Computed properties of MgLaInSiO6 (I-4)

This crystal was derived from MgLa2SiO6 (I4/m; itself made from LaAlO3 by substitution) by replacing 50% of the La by In in an ordered pattern.

How was it computed?
We optimised the atoms and lattice with plane-wave r2SCAN in VASP, keeping the symmetry. For comparison we relaxed it with the hybrid HSE06 (VASP) and PBEsol (VASP).

Computing times, on virtual CPUs of a shared Intel Xeon server
Method | k-points | One run
r2SCAN (VASP) | 7×7×7 | not given
r2SCAN (GPAW) | 7×7×7 | 7.5 min on 8 CPUs
PBEsol (VASP) | 7×7×7 | not given
LAK (VASP) | 7×7×7 | not given
rMS-RPBEl (VASP) | 7×7×7 | not given
HSE06 (VASP) | 4×4×4 | not given
DD-RSH-CAM (VASP) | 4×4×4 | not given
RPA@r2SCAN (VASP) | n/a | not given
One run is the wall time to compute the 10-atom cell from scratch, at fixed geometry with those k-points, plus any analysis of its bands, orbitals and charges, which differs between methods. One run of DD-RSH-CAM (VASP) leaves out the run for its permittivity. Semilocal runs correct the energies, forces and stresses of HSE06 (VASP) for a coarse k-mesh, and a single run's time leaves them out. The RPA's time for a cell covers about twenty starts of its program, on the primitive cell and several k-meshes, which count as one run.

A machine-learned potential finds that this structure, once disturbed, distorts and gains at least 33 meV per atom.

Where are the atoms?
The crystal is tetragonal (I-4). Its primitive cell in fractional coordinates:
a, b, c = 5.305, 5.305, 5.305 Å; α, β, γ = 120.05°, 120.05°, 89.91°
O 0.8078 0.274 0.1235
O 0.1504 0.6842 0.8765
O 0.3158 0.1922 0.4662
O 0.726 0.8496 0.5338
O 0.7647 0.7647 0
O 0.2353 0.2353 0
Mg 0.5 0.5 0
Si 0 0 0
In 0.75 0.25 0.5
La 0.25 0.75 0.5

In has 4 O at 2.23 Å.

What does the calculation predict?
Band gap (eV): r2SCAN gives 2.24, HSE06 gives 3.31, PBEsol gives 1.74
Formation energy (eV/atom): r2SCAN gives −2.853, HSE06 gives −2.674, PBEsol gives −2.683
Volume per atom (Å³): r2SCAN gives 10.55, HSE06 gives 10.49, PBEsol gives 10.50
Harmonic-mean electron mass (m_e): r2SCAN gives 0.460, PBEsol gives 0.428

In r2SCAN the gap is indirect; the valence edge is mainly O p; the conduction edge is mainly In s and O p.

What is known of its stability?
At 0 K, PBEsol finds it unstable, with imaginary vibration at the zone centre (down to 176i cm⁻¹). The RPA's numerical error is about 5 meV per atom in a crystal with a clear gap and 15 in one without, or at times three times that, so it doesn't resolve smaller differences. In RPA@r2SCAN (VASP), at the r2SCAN geometry, this crystal's formation energy from the elements is −2.823 eV/atom.